Relaxed structures: Al2SeS

One point defect at a time was put into a sheet of Al2SeS: S vacancy; Al vacancy (next to 1 Al and 3 Se); Se vacancy. The perfect cell has 36 atoms. Its lattice was held, and the atoms relaxed.

A neutral S vacancy in a sheet of Al2SeS, 36-atom cell, relaxed in PBEsol (GPAW):
35
Lattice="5.4454 9.4317 0 -10.8908 0 0 0 0 17.8474" pbc="T T F"
Se 0 0 6.318
Se -7.259 -0.001 6.548
Se -3.632 -0.001 6.548
Se -5.445 3.144 6.504
Se -1.816 3.146 6.548
Se 1.816 3.146 6.548
Se -3.629 6.286 6.548
Se 0 6.288 6.457
Se 3.629 6.286 6.548
Al -9.153 1.003 7.679
Al -1.737 1.003 7.679
Al 0 4.23 7.742
Al -1.782 7.317 7.742
Al 1.782 7.317 7.742
Al -5.445 7.426 7.679
Al -5.445 1.068 7.759
Al -7.243 4.182 7.759
Al -3.648 4.182 7.759
Al -9.294 0.922 10.278
Al -1.597 0.922 10.278
Al -5.445 1.064 10.335
Al -7.247 4.184 10.335
Al -3.644 4.184 10.335
Al 0 4.21 10.321
Al -1.8 7.327 10.321
Al 1.8 7.327 10.321
Al -5.445 7.588 10.278
S -7.339 0.011 11.292
S -3.552 0.011 11.292
S -9.105 3.07 11.292
S -1.786 3.07 11.292
S -7.212 6.35 11.292
S -3.679 6.35 11.292
S -5.445 3.144 11.402
S 0 6.288 11.403

A neutral Al vacancy (next to 1 Al and 3 Se) in a sheet of Al2SeS, 36-atom cell, spin-polarized, relaxed in PBEsol (GPAW):
35
Lattice="5.4454 9.4317 0 -10.8908 0 0 0 0 17.8474" pbc="T T F"
Se -3.603 6.304 6.408
Se -0.027 6.304 6.408
Se -1.815 9.4 6.408
Se -5.433 3.137 6.479
Se 1.803 3.137 6.479
Se 3.63 6.302 6.479
Se -3.406 0.13 7.232
Se -0.225 0.13 7.232
Se -1.815 2.884 7.232
Al -8.956 1.075 7.748
Al -5.565 1.075 7.748
Al -7.261 4.192 7.698
Al -3.713 4.282 7.748
Al 0.083 4.282 7.748
Al -5.409 7.219 7.748
Al 1.779 7.219 7.748
Al -1.815 7.336 7.707
Al -1.815 1.048 9.223
Al -9.008 1.053 10.324
Al -5.513 1.053 10.324
Al -7.261 4.192 10.285
Al -3.669 4.248 10.324
Al 0.039 4.248 10.324
Al -5.416 7.274 10.324
Al -1.815 7.336 10.337
Al 1.786 7.274 10.324
S -3.478 0.088 10.891
S -0.152 0.088 10.891
S -1.815 2.968 10.891
S -9.068 3.148 11.354
S -5.453 3.148 11.354
S -7.261 6.279 11.354
S -3.603 6.304 11.437
S -0.028 6.304 11.437
S -1.815 9.4 11.437
